Relaxed structures: MoSn5

Films of MoSn5 with (100) faces were cut to different thicknesses. Each has the bulk's composition, and bare surfaces. The in-plane lattice was held at the bulk's, and all atoms relaxed.

The (100) surface of MoSn5 (I4/mcm), 3.6 Å film, relaxed in r2SCAN:
12
Lattice="11.0512 0 0 0 7.1811 0 0 0 15.1198" pbc="T T F"
Sn 3.896 1.265 6.547
Sn 7.155 1.265 6.547
Sn 1.629 5.916 6.547
Sn 9.422 5.916 6.547
Sn 0 3.591 7.56
Mo 2.763 3.591 7.56
Sn 5.526 3.591 7.56
Mo 8.288 3.591 7.56
Sn 1.629 1.265 8.573
Sn 9.422 1.265 8.573
Sn 3.896 5.916 8.573
Sn 7.155 5.916 8.573

The (100) surface of MoSn5 (I4/mcm), 3.6 Å film, relaxed in PBEsol:
12
Lattice="11.0208 0 0 0 7.1151 0 0 0 15.1198" pbc="T T F"
Sn 3.906 1.242 6.568
Sn 7.115 1.242 6.568
Sn 1.604 5.873 6.568
Sn 9.417 5.873 6.568
Sn 0 3.558 7.56
Mo 2.755 3.558 7.56
Sn 5.51 3.558 7.56
Mo 8.266 3.558 7.56
Sn 1.604 1.242 8.552
Sn 9.417 1.242 8.552
Sn 3.906 5.873 8.552
Sn 7.115 5.873 8.552

The (100) surface of MoSn5 (I4/mcm), 7.1 Å film, relaxed in r2SCAN:
24
Lattice="11.0512 0 0 0 7.1811 0 0 0 18.6773" pbc="T T F"
Sn 3.518 1.256 6.33
Sn 7.534 1.256 6.33
Sn 2.008 5.925 6.33
Sn 9.043 5.925 6.33
Sn 0 3.496 7.252
Sn 5.526 3.685 7.252
Mo 2.763 3.591 7.715
Mo 8.288 3.591 7.715
Sn 1.537 1.072 8.619
Sn 9.514 1.072 8.619
Sn 3.989 6.109 8.619
Sn 7.063 6.109 8.619
Sn 3.989 2.519 10.058
Sn 7.063 2.519 10.058
Sn 1.537 4.662 10.058
Sn 9.514 4.662 10.058
Mo 2.763 0 10.963
Mo 8.288 0 10.963
Sn 5.526 0.095 11.425
Sn 0 7.086 11.425
Sn 2.008 2.334 12.347
Sn 9.043 2.334 12.347
Sn 3.518 4.847 12.347
Sn 7.534 4.847 12.347

The (100) surface of MoSn5 (I4/mcm), 7.1 Å film, relaxed in PBEsol:
24
Lattice="11.0208 0 0 0 7.1151 0 0 0 18.6773" pbc="T T F"
Sn 3.614 1.215 6.427
Sn 7.407 1.215 6.427
Sn 1.896 5.9 6.427
Sn 9.125 5.9 6.427
Sn 0 3.434 7.193
Sn 5.51 3.681 7.193
Mo 2.755 3.558 7.716
Mo 8.266 3.558 7.716
Sn 1.519 1.091 8.661
Sn 9.502 1.091 8.661
Sn 3.991 6.024 8.661
Sn 7.03 6.024 8.661
Sn 3.991 2.467 10.016
Sn 7.03 2.467 10.016
Sn 1.519 4.648 10.016
Sn 9.502 4.648 10.016
Mo 2.755 0 10.961
Mo 8.266 0 10.961
Sn 5.51 0.124 11.484
Sn 0 6.992 11.484
Sn 1.896 2.342 12.25
Sn 9.125 2.342 12.25
Sn 3.614 4.773 12.25
Sn 7.407 4.773 12.25

The (100) surface of MoSn5 (I4/mcm), 10.7 Å film, relaxed in r2SCAN:
36
Lattice="11.0512 0 0 0 7.1811 0 0 0 22.2348" pbc="T T F"
Sn 3.747 1.197 6.373
Sn 7.304 1.197 6.373
Sn 1.778 5.984 6.373
Sn 9.273 5.984 6.373
Sn 0 3.519 7.212
Sn 5.526 3.662 7.212
Mo 2.763 3.591 7.655
Mo 8.288 3.591 7.655
Sn 1.621 1.089 8.565
Sn 9.43 1.089 8.565
Sn 3.905 6.092 8.565
Sn 7.147 6.092 8.565
Sn 3.947 2.551 10.032
Sn 7.105 2.551 10.032
Sn 1.579 4.63 10.032
Sn 9.472 4.63 10.032
Sn 0 0 11.117
Mo 2.763 0 11.117
Sn 5.526 0 11.117
Mo 8.288 0 11.117
Sn 1.579 2.551 12.203
Sn 9.472 2.551 12.203
Sn 3.947 4.63 12.203
Sn 7.105 4.63 12.203
Sn 3.905 1.089 13.67
Sn 7.147 1.089 13.67
Sn 1.621 6.092 13.67
Sn 9.43 6.092 13.67
Mo 2.763 3.591 14.58
Mo 8.288 3.591 14.58
Sn 5.526 3.519 15.023
Sn 0 3.662 15.023
Sn 1.778 1.197 15.862
Sn 9.273 1.197 15.862
Sn 3.747 5.984 15.862
Sn 7.304 5.984 15.862

The (100) surface of MoSn5 (I4/mcm), 10.7 Å film, relaxed in PBEsol:
36
Lattice="11.0208 0 0 0 7.1151 0 0 0 22.2348" pbc="T T F"
Sn 3.761 1.179 6.446
Sn 7.26 1.179 6.446
Sn 1.75 5.936 6.446
Sn 9.271 5.936 6.446
Sn 0 3.471 7.233
Sn 5.51 3.645 7.233
Mo 2.755 3.558 7.683
Mo 8.266 3.558 7.683
Sn 1.604 1.091 8.61
Sn 9.417 1.091 8.61
Sn 3.906 6.024 8.61
Sn 7.114 6.024 8.61
Sn 3.946 2.522 10.036
Sn 7.075 2.522 10.036
Sn 1.564 4.593 10.036
Sn 9.457 4.593 10.036
Sn 0 0 11.117
Mo 2.755 0 11.117
Sn 5.51 0 11.117
Mo 8.266 0 11.117
Sn 1.564 2.522 12.199
Sn 9.457 2.522 12.199
Sn 3.946 4.593 12.199
Sn 7.075 4.593 12.199
Sn 3.906 1.091 13.624
Sn 7.114 1.091 13.624
Sn 1.604 6.024 13.624
Sn 9.417 6.024 13.624
Mo 2.755 3.558 14.551
Mo 8.266 3.558 14.551
Sn 5.51 3.471 15.002
Sn 0 3.645 15.002
Sn 1.75 1.179 15.789
Sn 9.271 1.179 15.789
Sn 3.761 5.936 15.789
Sn 7.26 5.936 15.789
